Trigonal IrCo2 from first principles

The starting structure is that of Co (Fm-3m), with 1/3 of the Co replaced by Ir in one ordered arrangement.

Structure relaxed by PBEsol in the program VASP. Also run on that structure: r2SCAN (GPAW). Relaxed separately: the machine-learned potential MACE-MPA-0.

Computing times, on virtual CPUs of a shared server
Method | k-points | One run
PBEsol (VASP) | 15×15×6 | not given
r2SCAN (GPAW) | 15×15×6 | 4.3 min on 4 CPUs
MACE-MPA-0 | n/a | under 1 s on 1 CPU
One run is the wall time to compute the 3-atom cell from scratch, at fixed geometry with those k-points, plus any analysis of its bands, orbitals and charges, which differs between methods.

The density of states is a broadened average over interpolated bands, and can be 20% or more from the value at the Fermi level itself. The Fermi velocity is from interpolated bands, which at times puts it 10 to 20% too low. Bulk IrCo2 was computed with parallel spins. At its relaxed geometry under PBEsol, the lower of two antiparallel starts ends about 25 meV per magnetic atom lower, so the moment, gap and stability given are not the ground state's. The k-mesh alone can make changes of about 3% in the density of states, so its trend here is hardly resolved.

The crystal is trigonal (P-3m1). Its primitive cell in POSCAR format:
IrCo2
1.0
0 2.2481 1.2979
0 -2.2481 1.2979
6.134 0 0
Co Ir
2 1
Direct
0.6667 0.3333 0.3458
0.3333 0.6667 0.6542
0 0 0

Formation energy (eV/atom): PBEsol gives 0.088, MACE-MPA-0 gives 0.081
Spin moment per atom (μB): PBEsol gives 1.11, r2SCAN gives 1.44
Volume per atom (Å³): PBEsol gives 11.93, MACE-MPA-0 gives 12.45
Bulk modulus (GPa): PBEsol gives 267, MACE-MPA-0 gives 258
Density of states at E_F (states/eV per atom): PBEsol gives 1.32, r2SCAN gives 1.01
Shear modulus (GPa): PBEsol gives 146, MACE-MPA-0 gives 137
Debye temperature from elasticity (K): PBEsol gives 461, MACE-MPA-0 gives 451
Highest phonon at Γ (cm⁻¹): PBEsol gives 298, MACE-MPA-0 gives 236
Mean Fermi velocity (10⁵ m/s): PBEsol gives 3.2, r2SCAN gives 3.7

It has no band gap in PBEsol, and the states at the Fermi level are mainly Co d and Ir d.

At 0 K, PBEsol finds no imaginary vibration at the zone centre. In PBEsol it is unstable against its elements.